Relaxed structures: AsN

In AsN, every As atom was replaced by P or Sb. Each began in the structure of AsN, and the atoms and the lattice relaxed within its symmetry.

AsN (Cm), relaxed in rev-vdW-DF2 (Quantum ESPRESSO) (doubtful):
{"group": "Cm", "cell": {"a": 6.234, "b": 3.592, "c": 9.093, "beta": 109.38}, "sites": [["As", "2a", 0.0055, 0, 0.9907], ["As", "2a", 0.4168, 0, 0.152], ["N", "2a", 0.1412, 0, 0.6239], ["N", "2a", 0.4828, 0.5, 0.5225]]}

AsN (Cm), relaxed in r2SCAN+D3(BJ) (GPAW):
{"group": "Cm", "cell": {"a": 6.182, "b": 3.565, "c": 9.006, "beta": 109.96}, "sites": [["As", "2a", 0.002, 0, 0.0099], ["As", "2a", 0.2547, 0, 0.848], ["N", "2a", 0.0043, 0.5, 0.3755], ["N", "2a", 0.4466, 0, 0.4775]]}

PN (P1), relaxed in rev-vdW-DF2 (VASP) (doubtful):
4
Lattice="3.2957 0.0022 0.04 1.6479 2.8598 -0.0408 1.5881 -0.0495 8.5747" pbc="T T T"
P 4.919 2.817 0.026
N 1.597 1.123 3.116
N 4.905 1.571 4.174
P 3.226 0.833 7.363

PN (P1), relaxed in r2SCAN+D3(BJ) (GPAW):
4
Lattice="3.282 0.0024 0.0487 1.6414 2.846 -0.0604 1.6027 -0.119 8.7047" pbc="T T T"
P 4.899 2.81 0
N 1.588 1.123 3.158
N 4.899 1.506 4.231
P 3.237 0.756 7.49

SbN (C2/m), relaxed in rev-vdW-DF2 (Quantum ESPRESSO) (doubtful):
{"group": "C2/m", "cell": {"a": 7.094, "b": 4.109, "c": 8.936, "beta": 106.5}, "sites": [["N", "4i", 0.08, 0, 0.5291], ["Sb", "4i", 0.2011, 0, 0.0957]]}

SbN (C2/m), relaxed in r2SCAN+D3(BJ) (GPAW):
{"group": "C2/m", "cell": {"a": 7.03, "b": 4.076, "c": 8.754, "beta": 105.75}, "sites": [["N", "4i", 0.0795, 0.5, 0.0284], ["Sb", "4i", 0.1993, 0.5, 0.5961]]}
